Relaxed structures: CrCoAs

Biaxial strain was applied to CrCoAs in the (001) plane. Positive strain is tensile. Indices refer to the conventional cell of the ordered crystal (P4/nmm). The atoms and the rest of the lattice relaxed, so that the only stress is the imposed one.

CrCoAs (P4/nmm), +1.5% biaxial strain in the (001) plane, spin-polarized, relaxed in LDA (VASP):
{"group": "P4/nmm", "origin": 2, "cell": {"a": 3.566, "c": 5.786}, "sites": [["As", "2c", 0.25, 0.25, 0.76], ["Co", "2b", 0.25, 0.75, 0.5], ["Cr", "2c", 0.25, 0.25, 0.1668]]}

CrCoAs (P4/nmm), +3% biaxial strain in the (001) plane, spin-polarized, relaxed in LDA (VASP):
{"group": "P4/nmm", "origin": 2, "cell": {"a": 3.619, "c": 5.731}, "sites": [["As", "2c", 0.25, 0.25, 0.759], ["Co", "2b", 0.25, 0.75, 0.5], ["Cr", "2c", 0.25, 0.25, 0.1696]]}

CrCoAs (P4/nmm), +4.5% biaxial strain in the (001) plane, spin-polarized, relaxed in LDA (VASP):
{"group": "P4/nmm", "origin": 2, "cell": {"a": 3.671, "c": 5.673}, "sites": [["As", "2c", 0.25, 0.25, 0.7581], ["Co", "2b", 0.25, 0.75, 0.5], ["Cr", "2c", 0.25, 0.25, 0.1727]]}

CrCoAs (P4/nmm), +4.5% biaxial strain in the (001) plane, other dimensions held, spin-polarized, relaxed in LDA (VASP):
{"group": "P4/nmm", "origin": 2, "cell": {"a": 3.671, "c": 5.841}, "sites": [["As", "2c", 0.25, 0.25, 0.7563], ["Co", "2b", 0.25, 0.75, 0.5], ["Cr", "2c", 0.25, 0.25, 0.1689]]}
